Relaxed structures: Ta5W2

One point defect at a time was put into Ta5W2: W-on-Ta antisite (next to 7 Ta and 1 W); W vacancy; Ta-on-W antisite. The perfect cell has 28 atoms. Its lattice was held, and the atoms relaxed.

A neutral W-on-Ta antisite (next to 7 Ta and 1 W) in Ta5W2 (R-3m), 28-atom cell, relaxed in r2SCAN:
{"group": "R3m", "cell": {"a": 9.263, "c": 19.602}, "sites": [["Ta", "3a", 0, 0, 0.0744], ["Ta", "3a", 0, 0, 0.3539], ["Ta", "3a", 0, 0, 0.5012], ["Ta", "3a", 0, 0, 0.926], ["Ta", "9b", 0.0021, 0.501, 0.0747], ["Ta", "9b", 0.0046, 0.5023, 0.3535], ["Ta", "9b", 0.1667, 0.3334, 0.9798], ["Ta", "9b", 0.1667, 0.3335, 0.8335], ["Ta", "9b", 0.1684, 0.3369, 0.2592], ["W", "3a", 0, 0, 0.2155], ["W", "3a", 0, 0, 0.6449], ["W", "3a", 0, 0, 0.7823], ["W", "9b", 0.0004, 0.5002, 0.7851], ["W", "9b", 0.1675, 0.3351, 0.5481]]}

A neutral W-on-Ta antisite (next to 7 Ta and 1 W) in Ta5W2 (R-3m), 28-atom cell, relaxed in PBEsol:
{"group": "R3m", "cell": {"a": 9.191, "c": 19.513}, "sites": [["Ta", "3a", 0, 0, 0.0743], ["Ta", "3a", 0, 0, 0.3542], ["Ta", "3a", 0, 0, 0.5011], ["Ta", "3a", 0, 0, 0.926], ["Ta", "9b", 0, 0.5, 0.646], ["Ta", "9b", 0.0016, 0.5008, 0.0745], ["Ta", "9b", 0.004, 0.502, 0.3539], ["Ta", "9b", 0.1668, 0.3335, 0.8335], ["Ta", "9b", 0.1682, 0.3364, 0.2593], ["W", "3a", 0, 0, 0.2153], ["W", "3a", 0, 0, 0.6449], ["W", "3a", 0, 0, 0.7829], ["W", "9b", 0.0004, 0.5002, 0.7852], ["W", "9b", 0.1674, 0.3348, 0.548]]}

A neutral W vacancy in Ta5W2 (R-3m), 28-atom cell, relaxed in r2SCAN:
{"group": "R3m", "cell": {"a": 9.263, "c": 19.602}, "sites": [["Ta", "3a", 0, 0, 0.0754], ["Ta", "3a", 0, 0, 0.3537], ["Ta", "3a", 0, 0, 0.499], ["Ta", "3a", 0, 0, 0.6555], ["Ta", "3a", 0, 0, 0.9185], ["Ta", "9b", 0.0008, 0.5004, 0.9261], ["Ta", "9b", 0.006, 0.503, 0.4993], ["Ta", "9b", 0.1677, 0.3353, 0.9786], ["Ta", "9b", 0.1705, 0.341, 0.6865], ["Ta", "9b", 0.1708, 0.3415, 0.4087], ["W", "3a", 0, 0, 0.2151], ["W", "9b", 0.0004, 0.5002, 0.7848], ["W", "9b", 0.0046, 0.5023, 0.2153]]}

A neutral W vacancy in Ta5W2 (R-3m), 28-atom cell, relaxed in PBEsol:
{"group": "R3m", "cell": {"a": 9.191, "c": 19.513}, "sites": [["Ta", "3a", 0, 0, 0.0752], ["Ta", "3a", 0, 0, 0.3545], ["Ta", "3a", 0, 0, 0.4991], ["Ta", "3a", 0, 0, 0.6536], ["Ta", "3a", 0, 0, 0.9188], ["Ta", "9b", 0.001, 0.5005, 0.926], ["Ta", "9b", 0.006, 0.503, 0.4993], ["Ta", "9b", 0.1678, 0.3355, 0.9784], ["Ta", "9b", 0.1703, 0.3406, 0.687], ["Ta", "9b", 0.1707, 0.3414, 0.4086], ["W", "3a", 0, 0, 0.2149], ["W", "9b", 0.0003, 0.5002, 0.785], ["W", "9b", 0.0046, 0.5023, 0.2152]]}

A neutral Ta-on-W antisite in Ta5W2 (R-3m), 28-atom cell, relaxed in r2SCAN:
{"group": "R3m", "cell": {"a": 9.263, "c": 19.602}, "sites": [["Ta", "3a", 0, 0, 0.0744], ["Ta", "3a", 0, 0, 0.3535], ["Ta", "3a", 0, 0, 0.5001], ["Ta", "3a", 0, 0, 0.6435], ["Ta", "3a", 0, 0, 0.784], ["Ta", "3a", 0, 0, 0.9272], ["Ta", "9b", 0.0004, 0.5002, 0.6468], ["Ta", "9b", 0.003, 0.5015, 0.3542], ["Ta", "9b", 0.0043, 0.5022, 0.074], ["Ta", "9b", 0.167, 0.334, 0.2589], ["Ta", "9b", 0.1683, 0.3365, 0.8337], ["W", "3a", 0, 0, 0.2152], ["W", "9b", 0.0002, 0.5001, 0.785], ["W", "9b", 0.1678, 0.3355, 0.5481]]}

A neutral Ta-on-W antisite in Ta5W2 (R-3m), 28-atom cell, relaxed in PBEsol:
{"group": "R3m", "cell": {"a": 9.191, "c": 19.513}, "sites": [["Ta", "3a", 0, 0, 0.0743], ["Ta", "3a", 0, 0, 0.354], ["Ta", "3a", 0, 0, 0.5001], ["Ta", "3a", 0, 0, 0.6433], ["Ta", "3a", 0, 0, 0.7844], ["Ta", "3a", 0, 0, 0.9272], ["Ta", "9b", 0.0005, 0.5002, 0.6462], ["Ta", "9b", 0.0025, 0.5012, 0.3545], ["Ta", "9b", 0.0039, 0.5019, 0.074], ["Ta", "9b", 0.167, 0.3339, 0.259], ["Ta", "9b", 0.1681, 0.3363, 0.8337], ["W", "3a", 0, 0, 0.215], ["W", "9b", 0.0001, 0.5001, 0.7852], ["W", "9b", 0.1676, 0.3353, 0.548]]}
